Relaxed structures: BN

Shear strain was applied to BN between [11-20] and [0001]. The strain is the decrease of the right angle between them, in hundredths of a radian. Only the atoms relaxed in the strained cells.

BN (P63mc), relaxed in revPBE (Quantum ESPRESSO):
{"group": "P6_3mc", "cell": {"a": 2.556, "c": 4.225}, "sites": [["B", "2b", "1/3", "2/3", 0.4998], ["N", "2b", "1/3", "2/3", 0.1252]]}

BN (P63mc), relaxed in SCAN (GPAW):
{"group": "P6_3mc", "cell": {"a": 2.539, "c": 4.2}, "sites": [["B", "2b", "1/3", "2/3", 0.4998], ["N", "2b", "1/3", "2/3", 0.1252]]}

BN (P63mc), +0.75% shear strain between [11-20] and [0001], relaxed in PBEsol (VASP):
{"group": "Cc", "cell": {"a": 2.543, "b": 4.404, "c": 4.205, "beta": 90.43}, "sites": [["B", "4a", 0.0002, 0.3333, 0.5003], ["N", "4a", 0.4998, 0.1667, 0.3747]]}

BN (P63mc), +0.75% shear strain between [11-20] and [0001], relaxed in revPBE (Quantum ESPRESSO):
{"group": "Cc", "cell": {"a": 2.556, "b": 4.426, "c": 4.225, "beta": 90.43}, "sites": [["B", "4a", 0.0001, 0.3333, 0.5002], ["N", "4a", 0.4999, 0.1667, 0.3748]]}

BN (P63mc), +0.75% shear strain between [11-20] and [0001], relaxed in SCAN (GPAW):
{"group": "Cc", "cell": {"a": 2.539, "b": 4.397, "c": 4.2, "beta": 90.43}, "sites": [["B", "4a", 0.0001, 0.3333, 0.5002], ["N", "4a", 0.4999, 0.1666, 0.3748]]}

BN (P63mc), +0.75% shear strain between [11-20] and [0001], relaxed in AM05 (SIESTA):
{"group": "Cc", "cell": {"a": 2.549, "b": 4.416, "c": 4.212, "beta": 90.43}, "sites": [["B", "4a", 0.0002, 0.3333, 0.5003], ["N", "4a", 0.4998, 0.1667, 0.3747]]}

BN (P63mc), +1.5% shear strain between [11-20] and [0001], relaxed in PBEsol (VASP):
{"group": "Cc", "cell": {"a": 2.543, "b": 4.404, "c": 4.205, "beta": 90.86}, "sites": [["B", "4a", 0.0004, 0.3333, 0.5003], ["N", "4a", 0.4996, 0.1666, 0.3747]]}

BN (P63mc), +1.5% shear strain between [11-20] and [0001], relaxed in revPBE (Quantum ESPRESSO):
{"group": "Cc", "cell": {"a": 2.556, "b": 4.426, "c": 4.225, "beta": 90.86}, "sites": [["B", "4a", 0.0003, 0.3333, 0.5002], ["N", "4a", 0.4997, 0.1666, 0.3748]]}

BN (P63mc), +1.5% shear strain between [11-20] and [0001], relaxed in SCAN (GPAW):
{"group": "Cc", "cell": {"a": 2.539, "b": 4.397, "c": 4.2, "beta": 90.86}, "sites": [["B", "4a", 0.0002, 0.3333, 0.5002], ["N", "4a", 0.4998, 0.1666, 0.3748]]}

BN (P63mc), +1.5% shear strain between [11-20] and [0001], relaxed in AM05 (SIESTA):
{"group": "Cc", "cell": {"a": 2.549, "b": 4.416, "c": 4.212, "beta": 90.86}, "sites": [["B", "4a", 0.0004, 0.3333, 0.5003], ["N", "4a", 0.4996, 0.1666, 0.3747]]}

BN (P63mc), +2.25% shear strain between [11-20] and [0001], relaxed in PBEsol (VASP):
{"group": "Cc", "cell": {"a": 2.543, "b": 4.404, "c": 4.206, "beta": 91.29}, "sites": [["B", "4a", 0.0005, 0.3333, 0.5003], ["N", "4a", 0.4995, 0.1666, 0.3747]]}

BN (P63mc), +2.25% shear strain between [11-20] and [0001], relaxed in revPBE (Quantum ESPRESSO):
{"group": "Cc", "cell": {"a": 2.556, "b": 4.426, "c": 4.226, "beta": 91.29}, "sites": [["B", "4a", 0.0004, 0.3333, 0.5002], ["N", "4a", 0.4996, 0.1666, 0.3748]]}

BN (P63mc), +2.25% shear strain between [11-20] and [0001], relaxed in SCAN (GPAW):
{"group": "Cc", "cell": {"a": 2.539, "b": 4.397, "c": 4.2, "beta": 91.29}, "sites": [["B", "4a", 0.0004, 0.3333, 0.5002], ["N", "4a", 0.4996, 0.1665, 0.3748]]}

BN (P63mc), +2.25% shear strain between [11-20] and [0001], relaxed in AM05 (SIESTA):
{"group": "Cc", "cell": {"a": 2.55, "b": 4.416, "c": 4.212, "beta": 91.29}, "sites": [["B", "4a", 0.0006, 0.3333, 0.5003], ["N", "4a", 0.4994, 0.1666, 0.3747]]}
